Magnetic moments of PrCr4In8 (I4/mmm)

The starting structure is that of HoCr4Al8 (I4/mmm), with Ho replaced by Pr, and Al replaced by In.

VASP relaxed the atoms and the lattice in PBE, with PBE PAW potentials (Cr_pv, In_d, Pr_3), a 520 eV cutoff, Gaussian smearing of 0.1 eV and 5×3×3 k-points along the computed cell's own vectors. The spins are collinear and spin–orbit coupling is left out, so no moment has an orbital part. An atom's moment is the part within a sphere round it, so the atoms' moments needn't add up to the cell's. In a test, such moments on V to Ni lay typically 0.2 to 0.4 μB from measured ordered moments. In a test, a search of spin orders like the one below ended with antiparallel spins for three in four known antiferromagnets, and with parallel ones for seven in eight ferromagnets.

Computing times, on virtual CPUs of a shared Intel Xeon server
Method | k-points | Work | Runs | Total CPU time
PBE (VASP) | 5×3×3 | 1 cell of 26 atoms, relaxed | 12 | 12 h
A total includes any relaxation, mostly from another method's geometry, and further runs for band edges, spin states, other properties or references, whose cells and meshes can differ.

The 4f electrons of Pr are frozen in the core, as in Pr³⁺, so no computed moment includes theirs. By Hund's rules the free ion has 3.2 μB, from spin and orbit together, and a crystal's field can lower that. The PBE formation energy is against the pure elements, each relaxed by the same method, and has no fitted corrections. In a test on known compounds, such values lay typically 0.05 eV per atom from measured enthalpies, and over 0.18 in one case of ten.

Net spin moment of the 26-atom cell, without the 4f electrons of Pr: PBE gives 0.00 μB
Formation energy: PBE gives 0.104 eV/atom
Volume: PBE gives 21.68 Å³ per atom

In PBE the state given has antiparallel spins that cancel, and no gap or one of under 0.1 eV. Its spins started with sizes of 3 μB on Cr. The cell was doubled to hold this order. The crystal was first relaxed from a start with parallel spins, and two other patterns of signs were then tried at that geometry. The lower lay 10 meV per atom of Cr below the first state, so it was relaxed in its turn and is the one given. The first had parallel spins, with a net moment of 27.41 μB for this cell. So small a difference leaves the true order open. The relaxation kept the symmetry of the atoms and their starting spins. Any distortions of under 0.02 Å were then averaged out.

As the formation energy is positive, the crystal is unstable against its elements in this method.

The crystal is tetragonal (I4/mmm). Its 26-atom cell in POSCAR format:
PrCr4In8
1.0
0 0 5.6194
0 10.0161 0
-10.0161 0 0
Cr In Pr
8 16 2
Direct
0.75 0.25 0.75
0.25 0.25 0.75
0.25 0.75 0.75
0.25 0.25 0.25
0.25 0.75 0.25
0.75 0.75 0.25
0.75 0.25 0.25
0.75 0.75 0.75
0 0.3396 0
0 0.6604 0
0 0 0.3396
0 0 0.6604
0 0.2843 0.5
0.5 0.2157 0
0.5 0 0.7843
0 0.5 0.7157
0.5 0.8396 0.5
0.5 0.1604 0.5
0.5 0.5 0.8396
0.5 0.5 0.1604
0.5 0.7843 0
0 0.7157 0.5
0 0.5 0.2843
0.5 0 0.2157
0 0 0
0.5 0.5 0.5

Spin moments in μB, without the 4f electrons of Pr, in the same order of atoms:
PBE: 3.23 −3.23 3.23 3.23 −3.23 3.23 −3.23 −3.23 0.00 0.00 0.00 0.00 0.00 0.00 0.00 0.00 0.00 0.00 0.00 0.00 0.00 0.00 0.00 0.00 0.00 0.00